Relaxed structures: In2Ga2Al3P7

One point defect at a time was put into In2Ga2Al3P7: P vacancy (site 5 of 7); Ga vacancy (site 2 of 2). The perfect cell has 42 atoms. Its lattice was held, and the atoms relaxed.

In2Ga2Al3P7 (R3m), relaxed in r2SCAN+D3(BJ)-ATM:
{"group": "R3m", "cell": {"a": 3.937, "c": 67.795}, "sites": [["Al", "3a", 0, 0, 0.2865], ["Al", "3a", 0, 0, 0.5739], ["Al", "3a", 0, 0, 0.9992], ["Ga", "3a", 0, 0, 0.1428], ["Ga", "3a", 0, 0, 0.7118], ["In", "3a", 0, 0, 0.4271], ["In", "3a", 0, 0, 0.858], ["P", "3a", 0, 0, 0.1083], ["P", "3a", 0, 0, 0.2516], ["P", "3a", 0, 0, 0.3896], ["P", "3a", 0, 0, 0.5393], ["P", "3a", 0, 0, 0.677], ["P", "3a", 0, 0, 0.8205], ["P", "3a", 0, 0, 0.9643]]}

A neutral P vacancy (site 5 of 7) in In2Ga2Al3P7 (R3m), 42-atom cell, relaxed in r2SCAN:
41
Lattice="0 -6.843 0 -5.9262 -3.4215 0 -1.9754 -1.1405 -22.6765" pbc="T T T"
P -3.928 -6.828 -21.928
P -5.902 -3.409 -21.928
P -1.931 -3.396 -21.941
Ga -1.904 -3.38 -19.551
Ga -3.915 -6.795 -19.531
Ga -5.867 -3.415 -19.531
P -1.93 -5.66 -18.817
P -3.891 -2.263 -18.817
P -5.848 -5.658 -18.678
In -2.168 -5.338 -16.262
In -3.731 -2.63 -16.262
In -5.566 -5.495 -16.004
P -5.774 -8.039 -15.41
P -1.947 -7.824 -15.41
Ga -5.989 -8.055 -13.084
Ga -2.069 -8.002 -13.084
Ga -4.12 -4.66 -12.967
P -2.086 -3.485 -12.384
P -6.035 -10.307 -12.242
P -4.043 -6.916 -12.242
In -2.04 -3.459 -9.783
In -4.001 -6.871 -9.678
In -5.975 -3.452 -9.678
P -6 -5.745 -8.718
P -2.025 -5.711 -8.707
P -3.983 -2.319 -8.707
Al -5.961 -5.723 -6.342
Al -2.001 -5.709 -6.334
Al -3.969 -2.3 -6.334
P -5.945 -7.998 -5.573
P -1.997 -7.992 -5.573
P -3.979 -4.579 -5.574
Al -5.926 -7.983 -3.18
Al -3.952 -4.563 -3.177
Al -1.974 -1.14 -3.18
P -5.925 -10.26 -2.413
P -3.946 -6.844 -2.413
P -1.971 -3.419 -2.407
Al -5.902 -10.245 -0.019
Al -3.922 -6.832 -0.019
Al -1.947 -3.405 -0.007

A neutral P vacancy (site 5 of 7) in In2Ga2Al3P7 (R3m), 42-atom cell, relaxed in PBEsol:
41
Lattice="0 -6.8268 0 -5.9122 -3.4134 0 -1.9707 -1.1378 -22.5899" pbc="T T T"
Al -3.92 -4.539 -22.584
P -5.896 -10.23 -21.828
P -3.925 -6.818 -21.828
P -1.934 -3.392 -21.844
Ga -1.913 -3.38 -19.459
Ga -3.916 -6.787 -19.437
Ga -5.865 -3.411 -19.437
P -1.94 -5.652 -18.718
P -3.894 -2.268 -18.718
P -5.849 -5.653 -18.601
In -2.193 -5.335 -16.166
In -3.746 -2.645 -16.166
In -5.55 -5.48 -15.958
P -5.772 -8.016 -15.368
P -1.945 -7.818 -15.368
Ga -5.963 -8.025 -13.045
Ga -2.048 -7.979 -13.045
Ga -4.081 -4.632 -12.941
P -2.06 -3.465 -12.34
P -6.004 -10.275 -12.215
P -4.017 -6.888 -12.215
In -2.026 -3.445 -9.756
In -3.983 -6.845 -9.661
In -5.948 -3.44 -9.661
P -5.977 -5.726 -8.699
P -2.009 -5.694 -8.691
P -3.965 -2.306 -8.691
Al -5.942 -5.706 -6.325
Al -1.991 -5.694 -6.318
Al -3.956 -2.291 -6.318
P -5.927 -7.977 -5.557
P -1.989 -7.972 -5.557
P -3.966 -4.566 -5.559
Al -5.913 -7.964 -3.166
Al -3.943 -4.552 -3.164
Al -1.971 -1.139 -3.166
P -5.912 -10.237 -2.4
P -3.939 -6.828 -2.4
P -1.969 -3.413 -2.392
Al -5.894 -10.225 -0.009
Al -3.919 -6.819 -0.009

A neutral P vacancy (site 5 of 7) in In2Ga2Al3P7 (R3m), 42-atom cell, relaxed in r2SCAN+D3(BJ)-ATM:
41
Lattice="0 -6.8194 0 -5.9057 -3.4097 0 -1.9686 -1.1366 -22.5985" pbc="T T T"
P -1.919 -3.381 -21.86
P -3.911 -6.802 -21.848
P -5.877 -3.396 -21.848
Ga -3.896 -6.767 -19.459
Ga -5.84 -3.401 -19.459
Ga -1.887 -3.362 -19.477
P -1.916 -5.637 -18.75
P -3.871 -2.25 -18.75
P -5.819 -5.633 -18.597
In -2.157 -5.318 -16.205
In -3.715 -2.619 -16.205
In -5.531 -5.467 -15.927
P -5.75 -8.007 -15.356
P -1.935 -7.795 -15.356
Ga -5.977 -8.033 -13.035
Ga -2.071 -7.979 -13.035
Ga -4.123 -4.653 -12.966
P -2.094 -3.482 -12.357
P -6.021 -10.279 -12.203
P -4.038 -6.895 -12.203
In -2.041 -3.452 -9.764
In -3.992 -6.848 -9.649
In -5.958 -3.443 -9.649
P -5.988 -5.731 -8.692
P -2.021 -5.693 -8.679
P -3.972 -2.314 -8.679
Al -5.943 -5.704 -6.323
Al -1.995 -5.689 -6.314
Al -3.956 -2.293 -6.314
P -5.925 -7.971 -5.554
P -1.992 -7.965 -5.554
P -3.968 -4.564 -5.555
Al -5.904 -7.954 -3.169
Al -3.938 -4.546 -3.165
Al -1.966 -1.136 -3.169
P -5.903 -10.224 -2.402
P -3.931 -6.819 -2.402
P -1.963 -3.406 -2.396
Al -5.878 -10.207 -0.016
Al -3.904 -6.806 -0.016
Al -1.936 -3.391 -0.003

A neutral Ga vacancy (site 2 of 2) in In2Ga2Al3P7 (R3m), 42-atom cell, spin-polarized, relaxed in r2SCAN:
41
Lattice="0 -6.843 0 -5.9262 -3.4215 0 -1.9754 -1.1405 -22.6765" pbc="T T T"
P -3.947 -6.841 -21.96
P -5.923 -3.419 -21.96
P -1.971 -3.419 -21.996
Ga -3.954 -6.844 -19.587
Ga -5.929 -3.424 -19.587
P -5.941 -5.711 -18.902
P -1.974 -5.689 -18.899
P -3.938 -2.287 -18.899
In -5.931 -5.705 -16.389
In -1.977 -5.703 -16.387
In -3.952 -2.282 -16.387
P -5.931 -7.982 -15.328
P -3.949 -4.561 -15.33
P -1.976 -1.145 -15.328
Ga -5.929 -7.985 -12.983
Ga -3.955 -4.564 -12.984
Ga -1.978 -1.142 -12.983
P -3.953 -6.844 -12.214
P -5.928 -3.423 -12.214
P -1.978 -3.423 -12.213
In -3.952 -6.843 -9.665
In -5.927 -3.423 -9.665
In -1.976 -3.422 -9.664
P -5.926 -5.702 -8.652
P -1.975 -5.702 -8.655
P -3.95 -2.281 -8.655
Al -5.926 -5.702 -6.286
Al -1.975 -5.702 -6.289
Al -3.951 -2.281 -6.289
P -5.926 -7.985 -5.537
P -1.976 -7.983 -5.537
P -3.949 -4.561 -5.537
Al -5.925 -7.982 -3.149
Al -3.949 -4.561 -3.149
Al -1.973 -1.14 -3.149
P -3.952 -6.84 -2.398
P -5.924 -3.424 -2.398
P -1.97 -3.418 -2.396
Al -5.923 -10.257 -0.001
Al -3.943 -6.844 -0.001
Al -1.977 -3.422 0.001

A neutral Ga vacancy (site 2 of 2) in In2Ga2Al3P7 (R3m), 42-atom cell, spin-polarized, relaxed in PBEsol (doubtful):
41
Lattice="0 -6.8268 0 -5.9122 -3.4134 0 -1.9707 -1.1378 -22.5899" pbc="T T T"
Al -5.955 -7.941 -22.547
Al -3.9 -4.528 -22.547
Al -1.972 -1.187 -22.547
P -3.942 -6.827 -21.89
P -5.913 -3.414 -21.89
P -1.972 -3.414 -21.688
Ga -3.942 -6.826 -19.528
Ga -5.912 -3.415 -19.528
P -5.954 -5.713 -18.866
P -1.97 -5.642 -18.866
P -3.901 -2.299 -18.866
In -5.916 -5.691 -16.354
In -1.971 -5.685 -16.355
In -3.938 -2.278 -16.355
P -5.917 -7.962 -15.303
P -3.937 -4.549 -15.303
P -1.971 -1.143 -15.303
Ga -5.909 -7.967 -12.953
Ga -1.971 -7.961 -12.953
Ga -3.945 -4.553 -12.952
P -3.942 -6.827 -12.183
P -5.912 -3.414 -12.183
P -1.971 -3.413 -12.19
In -3.942 -6.826 -9.636
In -5.911 -3.414 -9.636
In -1.968 -3.412 -9.642
P -5.912 -5.689 -8.627
P -1.97 -5.687 -8.635
P -3.939 -2.276 -8.635
Al -5.912 -5.689 -6.256
Al -1.97 -5.688 -6.265
Al -3.941 -2.276 -6.265
P -5.912 -7.968 -5.507
P -1.974 -7.962 -5.507
P -3.938 -4.549 -5.507
Al -5.912 -7.967 -3.114
Al -1.973 -7.963 -3.114
Al -3.94 -4.55 -3.113
P -3.952 -6.821 -2.361
P -5.912 -3.425 -2.361
P -1.96 -3.407 -2.362

A neutral Ga vacancy (site 2 of 2) in In2Ga2Al3P7 (R3m), 42-atom cell, spin-polarized, relaxed in r2SCAN+D3(BJ)-ATM:
41
Lattice="0 -6.8194 0 -5.9057 -3.4097 0 -1.9686 -1.1366 -22.5985" pbc="T T T"
Al -5.905 -7.956 -22.591
Al -3.936 -4.546 -22.591
Al -1.968 -1.136 -22.591
P -3.936 -6.819 -21.886
P -5.905 -3.409 -21.886
P -1.968 -3.409 -21.886
Ga -3.937 -6.82 -19.521
Ga -5.906 -3.41 -19.521
P -5.932 -5.698 -18.847
P -1.968 -5.651 -18.847
P -3.91 -2.289 -18.847
In -5.911 -5.686 -16.341
In -1.969 -5.679 -16.341
In -3.934 -2.276 -16.341
P -5.907 -7.956 -15.28
P -3.936 -4.546 -15.281
P -1.969 -1.138 -15.28
Ga -5.905 -7.957 -12.942
Ga -1.969 -7.955 -12.942
Ga -3.939 -4.547 -12.942
P -3.938 -6.82 -12.174
P -5.906 -3.41 -12.174
P -1.969 -3.41 -12.177
In -3.938 -6.819 -9.633
In -5.906 -3.41 -9.633
In -1.968 -3.409 -9.635
P -5.906 -5.683 -8.62
P -1.968 -5.682 -8.624
P -3.937 -2.273 -8.624
Al -5.906 -5.683 -6.26
Al -1.969 -5.683 -6.265
Al -3.937 -2.273 -6.265
P -5.906 -7.958 -5.515
P -1.97 -7.955 -5.515
P -3.936 -4.545 -5.514
Al -5.905 -7.957 -3.133
Al -1.969 -7.955 -3.133
Al -3.936 -4.546 -3.133
P -3.942 -6.816 -2.383
P -5.905 -3.415 -2.383
P -1.963 -3.407 -2.383
